Relaxed structures: Ge2SeTe

In Ge2SeTe, every Ge atom was replaced by Cd, Sn or Pb. Each began in the structure of Ge2SeTe, and the atoms and the lattice relaxed within its symmetry.

Ge2SeTe (Pmn21), relaxed in rev-vdW-DF2 (Quantum ESPRESSO):
{"group": "Pmn2_1", "cell": {"a": 4.055, "b": 11.363, "c": 4.492}, "sites": [["Ge", "2a", 0, 0.1289, 0.4112], ["Ge", "2a", 0, 0.6191, 0.1107], ["Se", "2a", 0, 0.3983, 0.9887], ["Te", "2a", 0, 0.8868, 0.4895]]}

Ge2SeTe (Pmn21), relaxed in vdW-DF3-opt1 (Quantum ESPRESSO):
{"group": "Pmn2_1", "cell": {"a": 4.033, "b": 11.23, "c": 4.443}, "sites": [["Ge", "2a", 0, 0.1311, 0.4132], ["Ge", "2a", 0, 0.6211, 0.1094], ["Se", "2a", 0, 0.3981, 0.9892], ["Te", "2a", 0, 0.8866, 0.4883]]}

Cd2SeTe (P4/nmm), relaxed in vdW-DF3-opt1 (Quantum ESPRESSO):
{"group": "P4/nmm", "origin": 2, "cell": {"a": 4.127, "c": 11.731}, "sites": [["Cd", "2c", 0.25, 0.25, 0.1418], ["Cd", "2c", 0.25, 0.25, 0.6171], ["Se", "2c", 0.25, 0.25, 0.3816], ["Te", "2c", 0.25, 0.25, 0.8717]]}

Sn2SeTe (Pmn21), relaxed in vdW-DF3-opt1 (Quantum ESPRESSO):
{"group": "Pmn2_1", "cell": {"a": 4.307, "b": 11.805, "c": 4.579}, "sites": [["Se", "2a", 0, 0.3948, 0.0082], ["Sn", "2a", 0, 0.1427, 0.4134], ["Sn", "2a", 0, 0.625, 0.108], ["Te", "2a", 0, 0.8908, 0.4705]]}

Pb2SeTe (Pmn21), relaxed in vdW-DF3-opt1 (Quantum ESPRESSO):
{"group": "Pmn2_1", "cell": {"a": 4.459, "b": 12.612, "c": 4.483}, "sites": [["Pb", "2a", 0, 0.1344, 0.2493], ["Pb", "2a", 0, 0.6191, 0.2738], ["Se", "2a", 0, 0.3773, 0.2349], ["Te", "2a", 0, 0.8752, 0.242]]}

Sn2SeTe (Pmn21), held on the lattice of Ge2SeTe, relaxed in vdW-DF3-opt1 (Quantum ESPRESSO):
{"group": "Pmn2_1", "cell": {"a": 4.059, "b": 11.456, "c": 4.375}, "sites": [["Se", "2a", 0, 0.3916, 0.011], ["Sn", "2a", 0, 0.1505, 0.4464], ["Sn", "2a", 0, 0.6273, 0.0692], ["Te", "2a", 0, 0.8922, 0.4735]]}
